Relaxed structures: Y3PdAg2

Films of Y3PdAg2 with (11-20) faces were cut to different thicknesses. Each has the bulk's composition, and bare surfaces. Indices refer to the conventional cell of the ordered crystal (P-3m1). On the cubic axes of the simpler crystal in which Pd and Ag aren't told apart, (11-20) is of the type {110}. The in-plane lattice was held at the bulk's, and all atoms relaxed.

The (11-20) surface of Y3PdAg2 (P-3m1), 5.0 Å film, relaxed in r2SCAN:
12
Lattice="6.2145 0 0 0 8.7674 0 0 0 15.5018" pbc="T T F"
Y 4.08 1.534 6.453
Y 0 4.384 6.485
Y 2.134 7.234 6.453
Ag 0.976 1.42 6.667
Ag 5.238 7.348 6.667
Pd 3.107 4.384 6.968
Pd 3.107 0 8.534
Ag 5.238 2.964 8.835
Ag 0.976 5.803 8.835
Y 0 0 9.017
Y 2.134 2.85 9.049
Y 4.08 5.917 9.049

The (11-20) surface of Y3PdAg2 (P-3m1), 5.0 Å film, relaxed in PBEsol:
12
Lattice="6.1437 0 0 0 8.669 0 0 0 15.5018" pbc="T T F"
Y 4.031 1.517 6.46
Y 0 4.335 6.465
Y 2.113 7.152 6.46
Ag 0.958 1.395 6.703
Ag 5.186 7.274 6.703
Pd 3.072 4.335 6.966
Pd 3.072 0 8.536
Ag 5.186 2.939 8.799
Ag 0.958 5.73 8.799
Y 0 0 9.037
Y 2.113 2.817 9.042
Y 4.031 5.852 9.042

The (11-20) surface of Y3PdAg2 (P-3m1), 7.5 Å film, relaxed in r2SCAN:
18
Lattice="6.2145 0 0 0 8.7674 0 0 0 18.0036" pbc="T T F"
Y 0 4.384 6.443
Y 4.013 1.532 6.508
Y 2.202 7.235 6.508
Ag 0.915 1.384 6.566
Ag 5.299 7.383 6.566
Pd 3.107 4.384 6.836
Y 0 0 9.002
Pd 3.107 0 9.002
Y 2.047 2.915 9.002
Ag 5.177 2.946 9.002
Ag 1.038 5.822 9.002
Y 4.167 5.853 9.002
Pd 3.107 4.384 11.167
Ag 0.915 1.384 11.437
Ag 5.299 7.383 11.437
Y 4.013 1.532 11.495
Y 2.202 7.235 11.495
Y 0 4.384 11.56

The (11-20) surface of Y3PdAg2 (P-3m1), 7.5 Å film, relaxed in PBEsol:
18
Lattice="6.1437 0 0 0 8.669 0 0 0 18.0036" pbc="T T F"
Y 3.967 1.512 6.531
Y 0 4.335 6.469
Y 2.177 7.157 6.531
Ag 0.902 1.368 6.593
Ag 5.242 7.301 6.593
Pd 3.072 4.335 6.858
Y 0 0 9.002
Pd 3.072 0 9.002
Y 2.026 2.87 9.002
Ag 5.118 2.924 9.002
Ag 1.026 5.745 9.002
Y 4.118 5.799 9.002
Pd 3.072 4.335 11.145
Ag 0.902 1.368 11.411
Ag 5.242 7.301 11.411
Y 3.967 1.512 11.473
Y 0 4.335 11.535
Y 2.177 7.157 11.473

The (11-20) surface of Y3PdAg2 (P-3m1), 10.0 Å film, relaxed in r2SCAN:
24
Lattice="6.2145 0 0 0 8.7674 0 0 0 20.5054" pbc="T T F"
Y 4.023 1.534 6.438
Y 0 4.384 6.372
Y 2.191 7.234 6.438
Ag 0.933 1.409 6.617
Ag 5.281 7.358 6.617
Pd 3.107 4.384 6.869
Pd 3.107 0 8.74
Ag 5.238 2.947 8.816
Ag 0.976 5.82 8.816
Y 0 0 9.024
Y 2.102 2.911 9.045
Y 4.113 5.856 9.045
Y 4.113 1.472 11.46
Y 0 4.384 11.481
Y 2.102 7.295 11.46
Ag 0.976 1.436 11.69
Ag 5.238 7.331 11.69
Pd 3.107 4.384 11.765
Pd 3.107 0 13.637
Ag 5.281 2.975 13.888
Ag 0.933 5.793 13.888
Y 0 0 14.134
Y 2.191 2.85 14.068
Y 4.023 5.918 14.068

The (11-20) surface of Y3PdAg2 (P-3m1), 10.0 Å film, relaxed in PBEsol:
24
Lattice="6.1437 0 0 0 8.669 0 0 0 20.5054" pbc="T T F"
Y 0 4.335 6.391
Y 3.977 1.513 6.464
Y 2.166 7.156 6.464
Ag 0.921 1.391 6.672
Ag 5.223 7.278 6.672
Pd 3.072 4.335 6.9
Pd 3.072 0 8.745
Ag 5.181 2.921 8.808
Ag 0.962 5.748 8.808
Y 0 0 9.054
Y 2.081 2.874 9.063
Y 4.063 5.795 9.063
Y 4.063 1.46 11.443
Y 2.081 7.209 11.443
Y 0 4.335 11.451
Ag 0.962 1.414 11.698
Ag 5.181 7.255 11.698
Pd 3.072 4.335 11.761
Pd 3.072 0 13.605
Ag 5.223 2.943 13.833
Ag 0.921 5.726 13.833
Y 2.166 2.821 14.041
Y 3.977 5.848 14.041
Y 0 0 14.114
